Relaxed structures: LaH2

Biaxial strain was applied to LaH2 in the (001) plane. Positive strain is tensile. The atoms and the rest of the lattice relaxed, so that the only stress is the imposed one.

LaH2 (Fm-3m), -1% biaxial strain in the (001) plane, relaxed in PBEsol (our DFT code):
{"group": "I4/mmm", "cell": {"a": 3.917, "c": 5.66}, "sites": [["H", "4d", 0, 0.5, 0.25], ["La", "2a", 0, 0, 0]]}

LaH2 (Fm-3m), -1% biaxial strain in the (001) plane, relaxed in PBE (VASP):
{"group": "I4/mmm", "cell": {"a": 3.959, "c": 5.715}, "sites": [["H", "4d", 0, 0.5, 0.25], ["La", "2a", 0, 0, 0]]}

LaH2 (Fm-3m), -1% biaxial strain in the (001) plane, relaxed in r2SCAN (our DFT code):
{"group": "I4/mmm", "cell": {"a": 3.966, "c": 5.724}, "sites": [["H", "4d", 0, 0.5, 0.25], ["La", "2a", 0, 0, 0]]}

LaH2 (Fm-3m), -0.5% biaxial strain in the (001) plane, relaxed in PBEsol (our DFT code):
{"group": "I4/mmm", "cell": {"a": 3.937, "c": 5.627}, "sites": [["H", "4d", 0, 0.5, 0.25], ["La", "2a", 0, 0, 0]]}

LaH2 (Fm-3m), -0.5% biaxial strain in the (001) plane, relaxed in PBE (VASP):
{"group": "I4/mmm", "cell": {"a": 3.979, "c": 5.685}, "sites": [["H", "4d", 0, 0.5, 0.25], ["La", "2a", 0, 0, 0]]}

LaH2 (Fm-3m), -0.5% biaxial strain in the (001) plane, relaxed in r2SCAN (our DFT code):
{"group": "I4/mmm", "cell": {"a": 3.986, "c": 5.695}, "sites": [["H", "4d", 0, 0.5, 0.25], ["La", "2a", 0, 0, 0]]}

LaH2 (Fm-3m), +0.5% biaxial strain in the (001) plane, relaxed in PBEsol (our DFT code):
{"group": "I4/mmm", "cell": {"a": 3.976, "c": 5.563}, "sites": [["H", "4d", 0, 0.5, 0.25], ["La", "2a", 0, 0, 0]]}

LaH2 (Fm-3m), +0.5% biaxial strain in the (001) plane, relaxed in PBE (VASP):
{"group": "I4/mmm", "cell": {"a": 4.019, "c": 5.625}, "sites": [["H", "4d", 0, 0.5, 0.25], ["La", "2a", 0, 0, 0]]}

LaH2 (Fm-3m), +0.5% biaxial strain in the (001) plane, relaxed in r2SCAN (our DFT code):
{"group": "I4/mmm", "cell": {"a": 4.026, "c": 5.637}, "sites": [["H", "4d", 0, 0.5, 0.25], ["La", "2a", 0, 0, 0]]}

LaH2 (Fm-3m), +1% biaxial strain in the (001) plane, relaxed in PBEsol (our DFT code):
{"group": "I4/mmm", "cell": {"a": 3.996, "c": 5.532}, "sites": [["H", "4d", 0, 0.5, 0.25], ["La", "2a", 0, 0, 0]]}

LaH2 (Fm-3m), +1% biaxial strain in the (001) plane, relaxed in PBE (VASP):
{"group": "I4/mmm", "cell": {"a": 4.039, "c": 5.596}, "sites": [["H", "4d", 0, 0.5, 0.25], ["La", "2a", 0, 0, 0]]}

LaH2 (Fm-3m), +1% biaxial strain in the (001) plane, relaxed in r2SCAN (our DFT code):
{"group": "I4/mmm", "cell": {"a": 4.047, "c": 5.608}, "sites": [["H", "4d", 0, 0.5, 0.25], ["La", "2a", 0, 0, 0]]}

LaH2 (Fm-3m), +1% biaxial strain in the (001) plane, other dimensions held, relaxed in PBEsol (our DFT code):
{"group": "I4/mmm", "cell": {"a": 3.996, "c": 5.595}, "sites": [["H", "4d", 0, 0.5, 0.25], ["La", "2a", 0, 0, 0]]}

LaH2 (Fm-3m), +1% biaxial strain in the (001) plane, other dimensions held, relaxed in PBE (VASP):
{"group": "I4/mmm", "cell": {"a": 4.039, "c": 5.655}, "sites": [["H", "4d", 0, 0.5, 0.25], ["La", "2a", 0, 0, 0]]}

LaH2 (Fm-3m), +1% biaxial strain in the (001) plane, other dimensions held, relaxed in r2SCAN (our DFT code):
{"group": "I4/mmm", "cell": {"a": 4.047, "c": 5.666}, "sites": [["H", "4d", 0, 0.5, 0.25], ["La", "2a", 0, 0, 0]]}
